Relaxed structures: LaCo2SiP

Films of LaCo2SiP with (100) faces were cut to different thicknesses. Each has the bulk's composition, and bare surfaces. The in-plane lattice was held at the bulk's, and all atoms relaxed.

The (100) surface of LaCo2SiP (I4mm), 3.9 Å film, spin-polarized, relaxed in PBEsol:
10
Lattice="9.8344 0 0 0 3.9287 0 0 0 14.9642" pbc="T T F"
Si 1.322 1.964 6.079
Co 2.174 0 6.566
P 8.41 1.964 6.642
La 5.187 1.964 6.743
Co 7.646 0 7.076
Co 2.729 1.964 7.889
La 0.27 0 8.221
P 3.493 0 8.323
Co 7.092 1.964 8.398
Si 6.239 0 8.885

The (100) surface of LaCo2SiP (I4mm), 5.9 Å film, spin-polarized, relaxed in PBEsol:
15
Lattice="9.8344 0 0 0 3.9287 0 0 0 16.9284" pbc="T T F"
La 4.921 1.964 6.303
Si 1.675 1.964 6.399
P 8.19 1.964 6.476
Co 2.568 0 6.729
Co 7.396 0 6.725
La 0.008 0 8.464
P 3.744 0 8.464
Si 6.104 0 8.464
Co 2.694 1.964 8.464
Co 7.25 1.964 8.464
Co 2.568 0 10.199
Co 7.396 0 10.203
Si 1.675 1.964 10.529
P 8.19 1.964 10.453
La 4.921 1.964 10.626

The (100) surface of LaCo2SiP (I4mm), 5.9 Å film, spin-polarized, relaxed in r2SCAN:
15
Lattice="9.9183 0 0 0 3.9893 0 0 0 16.9284" pbc="T T F"
La 4.97 1.995 6.26
Si 1.788 1.995 6.373
P 8.168 1.995 6.456
Co 2.595 0 6.734
Co 7.437 0 6.727
La 0.015 0 8.464
P 3.785 0 8.464
Si 6.147 0 8.464
Co 2.755 1.995 8.464
Co 7.274 1.995 8.464
Co 2.595 0 10.195
Co 7.437 0 10.201
P 8.168 1.995 10.473
Si 1.788 1.995 10.556
La 4.97 1.995 10.668

The (100) surface of LaCo2SiP (I4mm), 7.9 Å film, spin-polarized, relaxed in PBEsol:
20
Lattice="9.8344 0 0 0 3.9287 0 0 0 18.8927" pbc="T T F"
Si 1.896 1.964 6.381
La 4.966 1.964 6.385
P 8.026 1.964 6.457
Co 2.722 0 6.827
Co 7.208 0 6.789
La 9.828 0 8.005
Co 7.257 1.964 8.528
Co 2.668 1.964 8.55
P 3.725 0 8.695
Si 6.1 0 8.684
Si 1.183 1.964 10.209
P 8.642 1.964 10.198
Co 7.585 0 10.343
Co 2.34 0 10.364
La 4.911 1.964 10.887
Co 2.29 1.964 12.103
Co 7.639 1.964 12.066
P 3.109 0 12.436
La 0.049 0 12.507
Si 6.813 0 12.512

The (100) surface of LaCo2SiP (I4mm), 7.9 Å film, spin-polarized, relaxed in r2SCAN (doubtful):
20
Lattice="9.9183 0 0 0 3.9893 0 0 0 18.8927" pbc="T T F"
Si 1.97 1.995 6.362
La 5.022 1.995 6.365
P 8.061 1.995 6.443
Co 2.723 0 6.826
Co 7.277 0 6.786
La 9.91 0 7.977
Co 2.685 1.995 8.543
Co 7.302 1.995 8.528
P 3.748 0 8.69
Si 6.161 0 8.677
Si 1.202 1.995 10.216
P 8.707 1.995 10.203
Co 7.644 0 10.349
Co 2.343 0 10.364
La 4.951 1.995 10.916
Co 2.318 1.995 12.107
Co 7.682 1.995 12.067
La 0.063 0 12.528
P 3.102 0 12.45
Si 6.929 0 12.531
